Relaxed structures: GaN

In GaN, a fraction x of the Ga atoms was replaced by In. Every composition used one cell of 8 atoms with 4 of these sites, and the atoms and the lattice relaxed.

GaN (F-43m), relaxed in SCAN+rVV10 (VASP):
{"group": "F-43m", "cell": {"a": 4.491}, "sites": [["Ga", "4a", 0, 0, 0], ["N", "4d", 0.25, 0.25, 0.75]]}

InGa3N4 (P-43m), relaxed in r2SCAN (VASP):
{"group": "P-43m", "cell": {"a": 4.631}, "sites": [["Ga", "3c", 0, 0.5, 0.5], ["In", "1a", 0, 0, 0], ["N", "4e", 0.2644, 0.2644, 0.7356]]}

InGa3N4 (P-43m), relaxed in SCAN+rVV10 (VASP):
{"group": "P-43m", "cell": {"a": 4.614}, "sites": [["Ga", "3c", 0, 0.5, 0.5], ["In", "1a", 0, 0, 0], ["N", "4e", 0.2645, 0.2645, 0.7355]]}

InGaN2 (P-4m2), relaxed in r2SCAN (VASP):
{"group": "P-4m2", "cell": {"a": 3.345, "c": 4.798}, "sites": [["Ga", "1c", 0.5, 0.5, 0.5], ["In", "1a", 0, 0, 0], ["N", "2g", 0, 0.5, 0.2798]]}

InGaN2 (P-4m2), relaxed in SCAN+rVV10 (VASP):
{"group": "P-4m2", "cell": {"a": 3.334, "c": 4.782}, "sites": [["Ga", "1c", 0.5, 0.5, 0.5], ["In", "1a", 0, 0, 0], ["N", "2g", 0, 0.5, 0.28]]}

In3GaN4 (P-43m), relaxed in r2SCAN (VASP):
{"group": "P-43m", "cell": {"a": 4.877}, "sites": [["Ga", "1b", 0.5, 0.5, 0.5], ["In", "3d", 0, 0, 0.5], ["N", "4e", 0.2656, 0.2656, 0.2656]]}

In3GaN4 (P-43m), relaxed in SCAN+rVV10 (VASP):
{"group": "P-43m", "cell": {"a": 4.858}, "sites": [["Ga", "1b", 0.5, 0.5, 0.5], ["In", "3d", 0, 0, 0.5], ["N", "4e", 0.2656, 0.2656, 0.2656]]}

InN (F-43m), relaxed in SCAN+rVV10 (VASP):
{"group": "F-43m", "cell": {"a": 4.988}, "sites": [["In", "4a", 0, 0, 0], ["N", "4d", 0.25, 0.25, 0.75]]}
